Computed properties of Mg6S5Se (R3m)

This crystal was derived from Zn6S5Se (R3m; itself made from ZnS by substitution) by replacing Zn by Mg.

How was it computed?
VASP relaxed the cell in r2SCAN, with PBE PAW potentials (Mg, S, Se), a 500 eV cutoff, Gaussian smearing of 0.1 eV. That geometry also served for the hybrid HSE06 (VASP). A copy was also relaxed with PBEsol (Quantum ESPRESSO).

Computing times, on virtual CPUs of a shared AMD EPYC server
Method | k-points | One run
r2SCAN (VASP) | 9×9×9 | not given
PBEsol (Quantum ESPRESSO) | 9×9×9 | 4.3 min on 16 CPUs
HSE06 (VASP) | 5×5×5 | not given
One run is the wall time to compute the 12-atom cell from scratch, at fixed geometry with those k-points, plus any analysis of its bands, orbitals and charges, which differs between methods.

The formation energy's elemental references include the S8 molecule.

Where are the atoms?
data_Mg6S5Se
_symmetry_space_group_name_H-M 'R3m'
_symmetry_Int_Tables_number 160
_cell_length_a 4.037
_cell_length_b 4.037
_cell_length_c 59.058
_cell_angle_alpha 90
_cell_angle_beta 90
_cell_angle_gamma 120
loop_
_atom_site_label
_atom_site_fract_x
_atom_site_fract_y
_atom_site_fract_z
S1 0 0 0.5991
S2 0 0 0.0418
S3 0 0 0.4298
S4 0 0 0.3204
S5 0 0 0.8179
Mg1 0 0 0.5577
Mg2 0 0 0.1646
Mg3 0 0 0.3883
Mg4 0 0 0.2789
Mg5 0 0 0.0004
Mg6 0 0 0.7764
Se1 0 0 0.2081

What does the calculation predict?
Property | r2SCAN | HSE06 | PBEsol
Band gap (eV) | 3.50 | 3.86 | 2.69
Formation energy (eV/atom) | −1.621 | n/a | −1.384
Volume per atom (Å³) | 23.15 | n/a | 23.09
Harmonic-mean electron mass (m_e) | 0.266 | n/a | 0.241

In r2SCAN the gap is direct; the valence edge is mainly Se p; the conduction edge is mainly S s and Mg s.

What is known of its stability?
At 0 K, the machine-learned potential PET-OMAD-S finds no imaginary vibration in a supercell of 48 atoms.